Computed properties of CaFe5 (P6/mmm)

This crystal was built from CaCo5 (P6/mmm) by replacing Co by Fe.

r2SCAN: meta-GGA DFT (VASP), gave the structure
PBEsol: plane-wave DFT (VASP), relaxed for itself
PBEsol+SOC: plane-wave DFT (VASP), at the r2SCAN geometry
PET-OMat-S: machine-learned potential, relaxed for itself

Computing times, on virtual CPUs of a shared Intel Xeon server
Method | k-points | One run
r2SCAN (VASP) | 10×10×10 | not given
r2SCAN (GPAW) | 10×10×10 | 4.8 min on 8 CPUs
PBEsol (VASP) | 10×10×10 | not given
PBEsol+SOC (VASP) | 10×10×10 | not given
SCAN (VASP) | 10×10×10 | not given
PET-OMat-S | n/a | under 1 s on 1 CPU
PBEsol+DMFT (w2dynamics) | 14×12×12 | not given
One run is the wall time to compute the 6-atom cell from scratch, at fixed geometry with those k-points, plus any analysis of its bands, orbitals and charges, which differs between methods. DMFT's k-points and times are for primitive cells, which can have fewer atoms, and one run covers its bands and all the iterations of its loop.

r2SCAN tends to overstate a metal's moments. The density of states is a broadened average over interpolated bands, and can be 20% or more from the value at the Fermi level itself. Bulk CaFe5 was computed with parallel spins. At its relaxed geometry under PBEsol, the lower of two antiparallel starts ends about 45 meV per magnetic atom higher, and no other order was tried. That test may not hold for r2SCAN, which finds much larger moments.

Hexagonal, P6/mmm (No. 191), with a = 5.227 Å, c = 3.901 Å
Ca 1a (0, 0, 0)
Fe 2c (1/3, 2/3, 0), 3g (0, 1/2, 1/2)

Property | Method and value
Formation energy (eV/atom) | r2SCAN gives 0.198, PBEsol gives 0.191, PET-OMat-S gives 0.165
Spin moment per atom (μB) | r2SCAN gives 2.20, PBEsol gives 1.57, PBEsol+SOC gives 1.92
Volume per atom (Å³) | r2SCAN gives 15.38, PBEsol gives 13.56, PET-OMat-S gives 14.64
Bulk modulus (GPa) | PET-OMat-S gives 83
Density of states at E_F (states/eV per atom) | r2SCAN gives 0.76, PBEsol gives 0.98, PBEsol+SOC gives 1.11

It has no band gap in r2SCAN, and the states at the Fermi level are mainly Fe d. Dynamical mean-field theory (PBEsol+DMFT in w2dynamics; U = 6.6 eV and J = 0.82 eV on Fe d) describes the paramagnet at 600 K. Such results depend on U and J. The paramagnet is a bad metal, in which d electrons of Fe scatter too strongly to form quasiparticles, so it has no mass enhancement. It has unscreened d moments of up to 2.0 μB.

At 0 K, PET-OMat-S finds no imaginary vibration in a supercell of 48 atoms. In r2SCAN it is unstable against its elements.